Relaxed structures: La2Co5B4

In La2Co5B4, one Co atom in 15 (site 2 of 3) was replaced by Fe, Zn or Rh. All runs used one cell of 33 atoms, in which the atoms and the lattice relaxed.

La2Co5B4 (Fmmm), relaxed in r2SCAN:
{"group": "Fmmm", "cell": {"a": 5.163, "b": 9.616, "c": 10.601}, "sites": [["B", "16m", 0, 0.1657, 0.1266], ["Co", "4a", 0, 0, 0], ["Co", "8e", 0.25, 0.25, 0], ["Co", "8f", 0.25, 0.25, 0.25], ["La", "8i", 0, 0, 0.3556]]}

La2Co5B4 (Fmmm), relaxed in PBEsol:
{"group": "Fmmm", "cell": {"a": 5.127, "b": 9.522, "c": 10.556}, "sites": [["B", "16m", 0, 0.1644, 0.127], ["Co", "4a", 0, 0, 0], ["Co", "8e", 0.25, 0.25, 0], ["Co", "8f", 0.25, 0.25, 0.25], ["La", "8i", 0, 0, 0.3559]]}

La2Co5B4 (Fmmm), relaxed in r2SCAN+rVV10:
{"group": "Fmmm", "cell": {"a": 5.149, "b": 9.581, "c": 10.578}, "sites": [["B", "16m", 0, 0.1654, 0.1267], ["Co", "4a", 0, 0, 0], ["Co", "8e", 0.25, 0.25, 0], ["Co", "8f", 0.25, 0.25, 0.25], ["La", "8i", 0, 0, 0.3558]]}

La2Co5B4 (Fmmm), relaxed in HSE06:
{"group": "Fmmm", "cell": {"a": 5.166, "b": 9.504, "c": 10.562}, "sites": [["B", "16m", 0, 0.1674, 0.1259], ["Co", "4a", 0, 0, 0], ["Co", "8e", 0.25, 0.25, 0], ["Co", "8f", 0.25, 0.25, 0.25], ["La", "8i", 0, 0, 0.3547]]}

Fe substituting for Co (site 2 of 3) in La2Co5B4 (Fmmm), 1 in 15, relaxed in r2SCAN:
{"group": "C2/m", "cell": {"a": 9.56, "b": 10.637, "c": 9.107, "beta": 121.5}, "sites": [["B", "8j", 0.0004, 0.3738, 0.8332], ["B", "8j", 0.1657, 0.1259, 0.1653], ["B", "8j", 0.1664, 0.1263, 0.5], ["Co", "2b", 0, 0.5, 0], ["Co", "2c", 0, 0, 0.5], ["Co", "4g", 0, 0.2512, 0], ["Co", "4i", 0.1653, 0.5, 0.8319], ["Co", "4i", 0.1669, 0.5, 0.3331], ["Co", "4i", 0.1684, 0, 0.335], ["Co", "8j", 0.1673, 0.2502, 0.3335], ["Fe", "2a", 0, 0, 0], ["La", "4h", 0, 0.3559, 0.5], ["La", "8j", 0.1655, 0.1434, 0.8339]]}

Fe substituting for Co (site 2 of 3) in La2Co5B4 (Fmmm), 1 in 15, relaxed in PBEsol:
{"group": "C2/m", "cell": {"a": 9.472, "b": 10.588, "c": 9.038, "beta": 121.48}, "sites": [["B", "8j", 0.0019, 0.3732, 0.8332], ["B", "8j", 0.1649, 0.1268, 0.4999], ["B", "8j", 0.1673, 0.1266, 0.1654], ["Co", "2b", 0, 0.5, 0], ["Co", "2c", 0, 0, 0.5], ["Co", "4g", 0, 0.251, 0], ["Co", "4i", 0.1656, 0.5, 0.8321], ["Co", "4i", 0.1668, 0.5, 0.3332], ["Co", "4i", 0.1681, 0, 0.3347], ["Co", "8j", 0.1672, 0.2502, 0.3334], ["Fe", "2a", 0, 0, 0], ["La", "4h", 0, 0.3564, 0.5], ["La", "8j", 0.1657, 0.1433, 0.8336]]}

Fe substituting for Co (site 2 of 3) in La2Co5B4 (Fmmm), 1 in 15, relaxed in r2SCAN+rVV10:
{"group": "C2/m", "cell": {"a": 9.525, "b": 10.614, "c": 9.081, "beta": 121.47}, "sites": [["B", "8j", 0.0007, 0.3737, 0.8331], ["B", "8j", 0.166, 0.1264, 0.5], ["B", "8j", 0.166, 0.1261, 0.1653], ["Co", "2b", 0, 0.5, 0], ["Co", "2c", 0, 0, 0.5], ["Co", "4g", 0, 0.2512, 0], ["Co", "4i", 0.1653, 0.5, 0.832], ["Co", "4i", 0.1669, 0.5, 0.3331], ["Co", "4i", 0.1683, 0, 0.335], ["Co", "8j", 0.1673, 0.2502, 0.3335], ["Fe", "2a", 0, 0, 0], ["La", "4h", 0, 0.3562, 0.5], ["La", "8j", 0.1655, 0.1433, 0.8339]]}

Fe substituting for Co (site 2 of 3) in La2Co5B4 (Fmmm), 1 in 15, relaxed in HSE06:
{"group": "C2/m", "cell": {"a": 9.443, "b": 10.605, "c": 9.077, "beta": 121.04}, "sites": [["B", "8j", 0.0022, 0.3751, 0.1671], ["B", "8j", 0.1634, 0.1245, 0.1649], ["B", "8j", 0.1684, 0.1253, 0.5002], ["Co", "2b", 0, 0.5, 0], ["Co", "2c", 0, 0, 0.5], ["Co", "4g", 0, 0.2518, 0], ["Co", "4i", 0.1645, 0.5, 0.8312], ["Co", "4i", 0.1677, 0.5, 0.3331], ["Co", "4i", 0.1686, 0, 0.3353], ["Co", "8j", 0.1675, 0.2503, 0.3335], ["Fe", "2a", 0, 0, 0], ["La", "4h", 0, 0.3553, 0.5], ["La", "8j", 0.165, 0.1437, 0.8348]]}

Zn substituting for Co (site 2 of 3) in La2Co5B4 (Fmmm), 1 in 15, relaxed in r2SCAN:
{"group": "C2/m", "cell": {"a": 9.74, "b": 10.611, "c": 9.091, "beta": 121.73}, "sites": [["B", "8j", 0.0021, 0.3735, 0.1677], ["B", "8j", 0.1652, 0.1268, 0.5002], ["B", "8j", 0.1781, 0.131, 0.172], ["Co", "2b", 0, 0.5, 0], ["Co", "2c", 0, 0, 0.5], ["Co", "4g", 0, 0.2499, 0], ["Co", "4i", 0.1608, 0.5, 0.8305], ["Co", "4i", 0.1668, 0, 0.3312], ["Co", "4i", 0.17, 0.5, 0.3347], ["Co", "8j", 0.1676, 0.2496, 0.3342], ["La", "4h", 0, 0.3555, 0.5], ["La", "8j", 0.1694, 0.1456, 0.8329], ["Zn", "2a", 0, 0, 0]]}

Zn substituting for Co (site 2 of 3) in La2Co5B4 (Fmmm), 1 in 15, relaxed in PBEsol:
{"group": "C2/m", "cell": {"a": 9.658, "b": 10.56, "c": 9.022, "beta": 121.75}, "sites": [["B", "8j", 0.0006, 0.3728, 0.1676], ["B", "8j", 0.1637, 0.1272, 0.5002], ["B", "8j", 0.1799, 0.1313, 0.1722], ["Co", "2b", 0, 0.5, 0], ["Co", "2c", 0, 0, 0.5], ["Co", "4g", 0, 0.2493, 0], ["Co", "4i", 0.1607, 0.5, 0.8304], ["Co", "4i", 0.167, 0, 0.3308], ["Co", "4i", 0.1698, 0.5, 0.3347], ["Co", "8j", 0.1674, 0.2496, 0.3342], ["La", "4h", 0, 0.3555, 0.5], ["La", "8j", 0.1693, 0.1456, 0.8325], ["Zn", "2a", 0, 0, 0]]}

Zn substituting for Co (site 2 of 3) in La2Co5B4 (Fmmm), 1 in 15, relaxed in r2SCAN+rVV10:
{"group": "C2/m", "cell": {"a": 9.704, "b": 10.588, "c": 9.066, "beta": 121.7}, "sites": [["B", "8j", 0.0017, 0.3734, 0.1677], ["B", "8j", 0.1647, 0.1269, 0.5002], ["B", "8j", 0.1783, 0.131, 0.1718], ["Co", "2b", 0, 0.5, 0], ["Co", "2c", 0, 0, 0.5], ["Co", "4g", 0, 0.2499, 0], ["Co", "4i", 0.161, 0.5, 0.8305], ["Co", "4i", 0.1666, 0, 0.3312], ["Co", "4i", 0.17, 0.5, 0.3348], ["Co", "8j", 0.1676, 0.2496, 0.3342], ["La", "4h", 0, 0.3558, 0.5], ["La", "8j", 0.1693, 0.1454, 0.8329], ["Zn", "2a", 0, 0, 0]]}

Zn substituting for Co (site 2 of 3) in La2Co5B4 (Fmmm), 1 in 15, relaxed in HSE06:
{"group": "C2/m", "cell": {"a": 9.581, "b": 10.605, "c": 9.063, "beta": 121.18}, "sites": [["B", "8j", 0.0037, 0.3755, 0.1675], ["B", "8j", 0.1671, 0.1258, 0.4999], ["B", "8j", 0.1755, 0.1306, 0.1721], ["Co", "2b", 0, 0.5, 0], ["Co", "2c", 0, 0, 0.5], ["Co", "4g", 0, 0.2525, 0], ["Co", "4i", 0.1606, 0.5, 0.8291], ["Co", "4i", 0.1676, 0, 0.3328], ["Co", "4i", 0.1712, 0.5, 0.3347], ["Co", "8j", 0.1678, 0.2496, 0.3345], ["La", "4h", 0, 0.356, 0.5], ["La", "8j", 0.1695, 0.1461, 0.8341], ["Zn", "2a", 0, 0, 0]]}

Rh substituting for Co (site 2 of 3) in La2Co5B4 (Fmmm), 1 in 15, relaxed in r2SCAN:
{"group": "C2/m", "cell": {"a": 9.625, "b": 10.668, "c": 9.135, "beta": 121.57}, "sites": [["B", "8j", 0, 0.374, 0.1671], ["B", "8j", 0.1658, 0.1263, 0.5001], ["B", "8j", 0.1751, 0.1318, 0.1733], ["Co", "2b", 0, 0.5, 0], ["Co", "2c", 0, 0, 0.5], ["Co", "4g", 0, 0.2523, 0], ["Co", "4i", 0.1642, 0.5, 0.83], ["Co", "4i", 0.1667, 0.5, 0.333], ["Co", "4i", 0.1712, 0, 0.3372], ["Co", "8j", 0.1672, 0.2509, 0.3344], ["La", "4h", 0, 0.3556, 0.5], ["La", "8j", 0.1664, 0.1443, 0.8326], ["Rh", "2a", 0, 0, 0]]}

Rh substituting for Co (site 2 of 3) in La2Co5B4 (Fmmm), 1 in 15, relaxed in PBEsol:
{"group": "C2/m", "cell": {"a": 9.528, "b": 10.622, "c": 9.066, "beta": 121.51}, "sites": [["B", "8j", 0.0013, 0.3734, 0.8329], ["B", "8j", 0.1645, 0.1268, 0.5001], ["B", "8j", 0.1765, 0.132, 0.1732], ["Co", "2b", 0, 0.5, 0], ["Co", "2c", 0, 0, 0.5], ["Co", "4g", 0, 0.252, 0], ["Co", "4i", 0.1644, 0.5, 0.8305], ["Co", "4i", 0.1666, 0.5, 0.333], ["Co", "4i", 0.1709, 0, 0.3371], ["Co", "8j", 0.167, 0.2509, 0.3344], ["La", "4h", 0, 0.3561, 0.5], ["La", "8j", 0.1665, 0.144, 0.8325], ["Rh", "2a", 0, 0, 0]]}

Rh substituting for Co (site 2 of 3) in La2Co5B4 (Fmmm), 1 in 15, relaxed in r2SCAN+rVV10:
{"group": "C2/m", "cell": {"a": 9.589, "b": 10.646, "c": 9.109, "beta": 121.53}, "sites": [["B", "8j", 0.0003, 0.3739, 0.8329], ["B", "8j", 0.1654, 0.1264, 0.5], ["B", "8j", 0.1755, 0.1319, 0.1733], ["Co", "2b", 0, 0.5, 0], ["Co", "2c", 0, 0, 0.5], ["Co", "4g", 0, 0.2522, 0], ["Co", "4i", 0.1642, 0.5, 0.8301], ["Co", "4i", 0.1667, 0.5, 0.333], ["Co", "4i", 0.1712, 0, 0.3372], ["Co", "8j", 0.1672, 0.2509, 0.3344], ["La", "4h", 0, 0.3559, 0.5], ["La", "8j", 0.1664, 0.1441, 0.8326], ["Rh", "2a", 0, 0, 0]]}

Rh substituting for Co (site 2 of 3) in La2Co5B4 (Fmmm), 1 in 15, relaxed in HSE06:
{"group": "C2/m", "cell": {"a": 9.517, "b": 10.633, "c": 9.108, "beta": 121.24}, "sites": [["B", "8j", 0.0018, 0.3748, 0.1673], ["B", "8j", 0.1675, 0.1256, 0.5002], ["B", "8j", 0.1735, 0.1309, 0.1734], ["Co", "2b", 0, 0.5, 0], ["Co", "2c", 0, 0, 0.5], ["Co", "4g", 0, 0.2524, 0], ["Co", "4i", 0.1635, 0.5, 0.8295], ["Co", "4i", 0.167, 0.5, 0.3331], ["Co", "4i", 0.1709, 0, 0.3369], ["Co", "8j", 0.1672, 0.2507, 0.3342], ["La", "4h", 0, 0.3542, 0.5], ["La", "8j", 0.166, 0.145, 0.8324], ["Rh", "2a", 0, 0, 0]]}
